Tetragonal Au4CuBi4 from first principles

Au4CuBi4 was modelled from Au4CuIn4 (I-42m) by replacing In by Bi.

We optimised the atoms and lattice with plane-wave PBEsol in our DFT code, keeping the symmetry. For comparison we relaxed it with the hybrid HSE06 (our DFT code), the machine-learned potential MACE-MPA-0 and r2SCAN (GPAW).

Computing times, on virtual CPUs of a shared AMD EPYC server
Method | k-points | One run
PBEsol (our DFT code) | 8×8×8 | 2.3 min on 1 CPU
v2-sregTM (VASP) | 8×8×8 | not given
r2SCAN (GPAW) | 8×8×8 | not given
HSE06 (our DFT code) | 8×8×8 | 4.4 min on 16 CPUs
HSEsol (our DFT code) | 8×8×8 | 4.6 min on 16 CPUs
MACE-MPA-0 | n/a | under 1 s on 1 CPU
One run is the wall time to compute the 9-atom cell from scratch, at fixed geometry with those k-points, plus any analysis of its bands, orbitals and charges, which differs between methods.

PBEsol: This metal's shear constants change too much with the k-mesh or smearing to give. HSE06 tends to make a metal's bands too wide and its moments too large, so a GGA is often nearer to measurement. The density of states is a broadened average over interpolated bands, and can be 20% or more from the value at the Fermi level itself.

Method | Formation energy (eV/atom) | Volume per atom (Å³) | Bulk modulus (GPa) | Density of states at E_F (states/eV per atom)
PBEsol | 0.025 | 23.54 | 88 | 0.47
HSE06 | 0.052 | 24.11 | n/a | 0.42
MACE-MPA-0 | −0.006 | 24.92 | 68 | n/a
r2SCAN | 0.033 | 24.22 | n/a | 0.46

It has no band gap in PBEsol. It has none in HSE06 or HSEsol either.

At 0 K, MACE-MPA-0 finds no imaginary vibration in a supercell of 72 atoms. In PBEsol it is unstable against its elements.

The crystal is tetragonal (I-42m). Its primitive cell in fractional coordinates:
a, b, c = 7.289, 7.289, 7.289 Å; α, β, γ = 131.65°, 131.65°, 70.79°
Cu 0 0 0
Bi 0.4013 0.8659 0
Bi 0.1341 0.1341 0.5354
Bi 0.8659 0.4013 0
Bi 0.5987 0.5987 0.4646
Au 0.1273 0.6278 0
Au 0.3722 0.3722 0.4996
Au 0.6278 0.1273 0
Au 0.8727 0.8727 0.5004